Orthorhombic LaCuZn2Si from first principles

This crystal was modelled from LaAuZn2Si (Imm2) by replacing Au by Cu.

r2SCAN: meta-GGA DFT (VASP), gave the structure
PBEsol: plane-wave DFT (GPAW), relaxed for itself
PET-OMAD-S: machine-learned potential, relaxed for itself

Computing times, on virtual CPUs of a shared Intel Xeon server
Method | k-points | One run
r2SCAN (VASP) | 9×9×9 | not given
r2SCAN (GPAW) | 9×9×9 | 16 min on 8 CPUs
PBEsol (GPAW) | 9×9×9 | 10 min on 2 CPUs
mBEEF (VASP) | 9×9×9 | not given
PET-OMAD-S | n/a | under 1 s on 1 CPU
One run is the wall time to compute the 5-atom cell from scratch, at fixed geometry with those k-points, plus any analysis of its bands, orbitals and charges, which differs between methods.

The density of states is a broadened average over interpolated bands, and can be 20% or more from the value at the Fermi level itself.

{"space_group": "Imm2 (No. 44)", "abc_angstrom": [4.186, 4.22, 10.297], "angles": [90, 90, 90], "sites": [["Si", "2a", 0, 0, 0.6201], ["Zn", "2a", 0, 0, 0.3794], ["Zn", "2b", 0, 0.5, 0.2495], ["La", "2a", 0, 0, 0.0011], ["Cu", "2b", 0.5, 0, 0.2392]]}

At 0 K, PET-OMAD-S finds no imaginary vibration in a supercell of 40 atoms.

Property | Method and value
Formation energy (eV/atom) | r2SCAN gives −0.476, PBEsol gives −0.453, PET-OMAD-S gives −0.434
Volume per atom (Å³) | r2SCAN gives 18.19, PBEsol gives 17.72, PET-OMAD-S gives 17.61
Bulk modulus (GPa) | PET-OMAD-S gives 88
Density of states at E_F (states/eV per atom) | r2SCAN gives 0.35, PBEsol gives 0.38

It has no band gap in r2SCAN.